Computed properties of K2Sn2Cl3I3 (Pmmm)

This crystal was modelled from Cs2Pb2Cl3I3 (Pmmm; itself made from CsPbCl3 by substitution) by replacing Cs by K, then replacing Pb by Sn.

We optimised the atoms and lattice with plane-wave PBEsol in VASP, keeping the symmetry. For comparison we relaxed it with the machine-learned potential MACE-MPA-0.

Computing times, on virtual CPUs of a shared server
Method | k-points | One run
PBEsol (VASP) | 5×4×3 | 4.4 min on 1 CPU
MACE-MPA-0 | n/a | under 1 s on 1 CPU
One run is the wall time to compute the 10-atom cell from scratch, at fixed geometry with those k-points, plus any analysis of its bands, orbitals and charges, which differs between methods.

A machine-learned potential finds that this structure, once disturbed, distorts and gains at least 78 meV per atom. The formation energy's elemental references include the I2 molecule.

The crystal is orthorhombic (Pmmm). Its primitive cell in extended XYZ format, in Å:
10
Lattice="5.859 0 0 0 6.1925 0 0 0 10.8467" pbc="T T T"
Cl 2.93 3.096 8.123
Cl 2.93 3.096 2.724
Cl 0 3.096 5.423
I 0 3.096 0
I 2.93 0 0
I 2.93 0 5.423
K 0 0 8.059
K 0 0 2.788
Sn 2.93 3.096 0
Sn 2.93 3.096 5.423

K has 6 I at 3.94 to 4.17 Å.

At 0 K, MACE-MPA-0 finds it unstable, with imaginary vibration at the zone centre (down to 125i cm⁻¹).

Method | Formation energy (eV/atom) | Volume per atom (Å³)
PBEsol | −1.168 | 39.35
MACE-MPA-0 | −1.220 | 41.33

It has no band gap in PBEsol.